Relaxed structures: CdZn5O6

In CdZn5O6, a fraction x of the Zn atoms was replaced by Mg. Every composition used one cell of 12 atoms with 5 of these sites, and the atoms and the lattice relaxed.

CdZn5O6 (Cm), relaxed in r2SCAN (VASP):
{"group": "Cm", "cell": {"a": 12.108, "b": 3.288, "c": 7.834, "beta": 104.6}, "sites": [["Cd", "2a", 0.0532, 0, 0.6081], ["O", "2a", 0.0957, 0.5, 0.0685], ["O", "2a", 0.169, 0.5, 0.6945], ["O", "2a", 0.2623, 0, 0.4027], ["O", "2a", 0.3149, 0, 0.0189], ["O", "2a", 0.421, 0.5, 0.7524], ["O", "2a", 0.4791, 0.5, 0.3234], ["Zn", "2a", 0.1125, 0, 0.2161], ["Zn", "2a", 0.2245, 0.5, 0.9502], ["Zn", "2a", 0.2811, 0.5, 0.5547], ["Zn", "2a", 0.3852, 0, 0.2722], ["Zn", "2a", 0.4409, 0, 0.8988]]}

CdMgZn4O6 (Cm), relaxed in r2SCAN (VASP):
{"group": "Cm", "cell": {"a": 12.059, "b": 3.293, "c": 7.832, "beta": 104.31}, "sites": [["Cd", "2a", 0.0539, 0, 0.6076], ["Mg", "2a", 0.3868, 0, 0.2714], ["O", "2a", 0.0947, 0.5, 0.0693], ["O", "2a", 0.169, 0.5, 0.6947], ["O", "2a", 0.2635, 0, 0.4014], ["O", "2a", 0.3148, 0, 0.0211], ["O", "2a", 0.4207, 0.5, 0.7521], ["O", "2a", 0.4777, 0.5, 0.3242], ["Zn", "2a", 0.1125, 0, 0.2177], ["Zn", "2a", 0.2245, 0.5, 0.9498], ["Zn", "2a", 0.2811, 0.5, 0.5535], ["Zn", "2a", 0.4402, 0, 0.8979]]}

CdMgZn4O6 (Cm), relaxed in PBEsol (VASP):
{"group": "Cm", "cell": {"a": 12.056, "b": 3.29, "c": 7.824, "beta": 104.48}, "sites": [["Cd", "2a", 0.0535, 0, 0.608], ["Mg", "2a", 0.3871, 0, 0.2719], ["O", "2a", 0.095, 0.5, 0.0694], ["O", "2a", 0.1685, 0.5, 0.694], ["O", "2a", 0.2635, 0, 0.4018], ["O", "2a", 0.3146, 0, 0.02], ["O", "2a", 0.4207, 0.5, 0.7519], ["O", "2a", 0.4786, 0.5, 0.3247], ["Zn", "2a", 0.1126, 0, 0.2183], ["Zn", "2a", 0.2242, 0.5, 0.9495], ["Zn", "2a", 0.2808, 0.5, 0.5531], ["Zn", "2a", 0.4403, 0, 0.8979]]}

CdMg3Zn2O6 (Cm), relaxed in r2SCAN (VASP):
{"group": "Cm", "cell": {"a": 12.003, "b": 3.309, "c": 7.79, "beta": 103.77}, "sites": [["Cd", "2a", 0.0537, 0, 0.6086], ["Mg", "2a", 0.1126, 0, 0.2133], ["Mg", "2a", 0.227, 0.5, 0.9467], ["Mg", "2a", 0.2813, 0.5, 0.5537], ["O", "2a", 0.0983, 0.5, 0.0696], ["O", "2a", 0.1681, 0.5, 0.6934], ["O", "2a", 0.2597, 0, 0.4049], ["O", "2a", 0.313, 0, 0.0191], ["O", "2a", 0.4186, 0.5, 0.7535], ["O", "2a", 0.4784, 0.5, 0.3232], ["Zn", "2a", 0.3843, 0, 0.2725], ["Zn", "2a", 0.4443, 0, 0.9022]]}

CdMg3Zn2O6 (Cm), relaxed in PBEsol (VASP):
{"group": "Cm", "cell": {"a": 11.989, "b": 3.316, "c": 7.795, "beta": 103.81}, "sites": [["Cd", "2a", 0.0538, 0, 0.6091], ["Mg", "2a", 0.1119, 0, 0.2134], ["Mg", "2a", 0.2272, 0.5, 0.9466], ["Mg", "2a", 0.2817, 0.5, 0.5526], ["O", "2a", 0.0981, 0.5, 0.0695], ["O", "2a", 0.1677, 0.5, 0.6924], ["O", "2a", 0.2597, 0, 0.4041], ["O", "2a", 0.3137, 0, 0.0192], ["O", "2a", 0.4191, 0.5, 0.7543], ["O", "2a", 0.4777, 0.5, 0.3248], ["Zn", "2a", 0.3842, 0, 0.2728], ["Zn", "2a", 0.4446, 0, 0.9018]]}

CdMg4ZnO6 (Cm), relaxed in r2SCAN (VASP):
{"group": "Cm", "cell": {"a": 11.985, "b": 3.305, "c": 7.803, "beta": 103.71}, "sites": [["Cd", "2a", 0.0532, 0, 0.6077], ["Mg", "2a", 0.2267, 0.5, 0.9495], ["Mg", "2a", 0.2801, 0.5, 0.5536], ["Mg", "2a", 0.3866, 0, 0.27], ["Mg", "2a", 0.4417, 0, 0.8971], ["O", "2a", 0.0954, 0.5, 0.0677], ["O", "2a", 0.1676, 0.5, 0.6956], ["O", "2a", 0.2638, 0, 0.4048], ["O", "2a", 0.3151, 0, 0.0199], ["O", "2a", 0.4179, 0.5, 0.7532], ["O", "2a", 0.4769, 0.5, 0.3246], ["Zn", "2a", 0.1144, 0, 0.2171]]}

CdMg4ZnO6 (Cm), relaxed in PBEsol (VASP):
{"group": "Cm", "cell": {"a": 11.983, "b": 3.314, "c": 7.811, "beta": 103.82}, "sites": [["Cd", "2a", 0.0524, 0, 0.608], ["Mg", "2a", 0.2266, 0.5, 0.9497], ["Mg", "2a", 0.2791, 0.5, 0.5523], ["Mg", "2a", 0.3876, 0, 0.2703], ["Mg", "2a", 0.4422, 0, 0.8966], ["O", "2a", 0.0957, 0.5, 0.0693], ["O", "2a", 0.1662, 0.5, 0.695], ["O", "2a", 0.2638, 0, 0.404], ["O", "2a", 0.3155, 0, 0.0195], ["O", "2a", 0.4175, 0.5, 0.7526], ["O", "2a", 0.478, 0.5, 0.3254], ["Zn", "2a", 0.1148, 0, 0.2178]]}

CdMg5O6 (Cm), relaxed in r2SCAN (VASP):
{"group": "Cm", "cell": {"a": 11.935, "b": 3.31, "c": 7.795, "beta": 103.14}, "sites": [["Cd", "2a", 0.0535, 0, 0.6063], ["Mg", "2a", 0.1148, 0, 0.2149], ["Mg", "2a", 0.226, 0.5, 0.9482], ["Mg", "2a", 0.2814, 0.5, 0.5539], ["Mg", "2a", 0.3874, 0, 0.2711], ["Mg", "2a", 0.4422, 0, 0.8977], ["O", "2a", 0.0949, 0.5, 0.0695], ["O", "2a", 0.1672, 0.5, 0.6953], ["O", "2a", 0.2624, 0, 0.4041], ["O", "2a", 0.3137, 0, 0.0217], ["O", "2a", 0.4177, 0.5, 0.7543], ["O", "2a", 0.4782, 0.5, 0.3237]]}
